Crystal record: In2Ca2AsSb (P4mm)

This crystal was modelled from Na2Ca2AsSb (P4mm; itself made from RbCaAs by substitution) by replacing Na by Hg, then replacing Hg by In.

How was it computed?
We optimised the atoms and lattice with plane-wave PBE in GPAW, keeping the symmetry. We then ran the hybrid HSE06 (VASP) and r2SCAN (VASP) on the result. For comparison we relaxed it with the machine-learned potential PET-OMAD-S.

Computing times, on virtual CPUs of a shared server
Method | k-points | One run
PBE (GPAW) | 6×6×6 | 2.6 min on 2 CPUs
r2SCAN (VASP) | 6×6×6 | not given
HSE06 (VASP) | 4×4×3 | not given
PET-OMAD-S | n/a | under 1 s on 1 CPU
One run is the wall time to compute the 6-atom cell from scratch, at fixed geometry with those k-points, plus any analysis of its bands, orbitals and charges, which differs between methods.

The cell's proportions changed by 31% as it relaxed. A machine-learned potential finds that this structure, once disturbed, distorts and gains at least 25 meV per atom. The HSE06 k-mesh misses a band edge, which was reached by a step of 0.50 eV along the PBE bands. A review of the runs doubts the band gap from HSE06 (VASP), as the step to a band edge, which was taken from another method's bands, may not hold here.

Where are the atoms?
data_In2Ca2AsSb
_symmetry_space_group_name_H-M 'P4mm'
_symmetry_Int_Tables_number 99
_cell_length_a 5.069
_cell_length_b 5.069
_cell_length_c 6.952
_cell_angle_alpha 90
_cell_angle_beta 90
_cell_angle_gamma 90
loop_
_atom_site_label
_atom_site_fract_x
_atom_site_fract_y
_atom_site_fract_z
In1 0 0 0.3341
In2 0.5 0.5 0.6501
Ca1 0 0.5 0.013
As1 0.5 0.5 0.2513
Sb1 0 0 0.7384

What does the calculation predict?
Band gap (eV): HSE06 gives 0.25, r2SCAN gives 0.18
Formation energy (eV/atom): PBE gives −0.532, PET-OMAD-S gives −0.539
Volume per atom (Å³): PBE gives 29.77, PET-OMAD-S gives 27.90
Bulk modulus (GPa): PET-OMAD-S gives 35

What is known of its stability?
At 0 K, PET-OMAD-S finds it unstable, with imaginary vibration in a supercell of 48 atoms (down to 56i cm⁻¹).